Relaxed structures: Te

One point defect at a time was put into pure Te: Te vacancy; O interstitial. The perfect cell has 27 atoms. Its lattice was held, and the atoms relaxed.

A neutral Te vacancy in Te (P3121), 27-atom cell, relaxed in PBEsol (VASP):
{"group": "C2", "cell": {"a": 14.075, "b": 12.943, "c": 9.561, "beta": 96.53}, "sites": [["Te", "2b", 0, 0.3367, 0.5], ["Te", "2b", 0, 0.684, 0.5], ["Te", "4c", 0.0617, 0.4893, 0.2969], ["Te", "4c", 0.0622, 0.8298, 0.3009], ["Te", "4c", 0.0654, 0.1481, 0.305], ["Te", "4c", 0.1006, 0.9979, 0.0432], ["Te", "4c", 0.101, 0.6625, 0.0428], ["Te", "4c", 0.1018, 0.3273, 0.0392], ["Te", "4c", 0.1637, 0.5143, 0.8407], ["Te", "4c", 0.1658, 0.1838, 0.8322], ["Te", "4c", 0.1694, 0.8521, 0.8324], ["Te", "4c", 0.2335, 0.3262, 0.6283], ["Te", "4c", 0.234, 0.6583, 0.6325], ["Te", "4c", 0.2343, 0.9922, 0.6281]]}

A neutral O interstitial in Te (P3121), 27-atom cell, relaxed in PBEsol (VASP):
28
Lattice="0 -5.964 -7.4727 -6.4716 -5.964 3.7364 -6.4716 5.964 -3.7364" pbc="T T T"
Te -7.937 0.111 -8.523
Te -10.06 -4.245 -7.696
O -8.523 -2.951 -7.719
Te -5.471 -3.931 -7.471
Te -3.61 -1.963 -6.477
Te -7.703 -1.727 -6.342
Te -10.147 -5.954 -4.886
Te -10.095 -0.028 -4.861
Te -5.834 -5.977 -4.822
Te -5.787 0.066 -4.721
Te -7.71 -9.941 -3.776
Te -11.954 -3.972 -3.81
Te -7.645 -3.97 -3.788
Te -3.36 -3.972 -3.791
Te -7.703 2.006 -3.721
Te -10.118 -2.005 -2.753
Te -5.828 -7.984 -2.738
Te -5.809 -2.013 -2.678
Te -1.544 -2.009 -2.728
Te -5.858 3.935 -2.655
Te -7.988 -5.971 -1.094
Te -8.049 -0.113 -1.104
Te -3.705 -0.008 -1.057
Te -5.515 -4.018 -0.109
Te -9.792 -3.966 -0.02
Te -7.965 -2.003 1.027
Te -3.724 -2.046 0.996
Te -5.946 -6.055 2.661
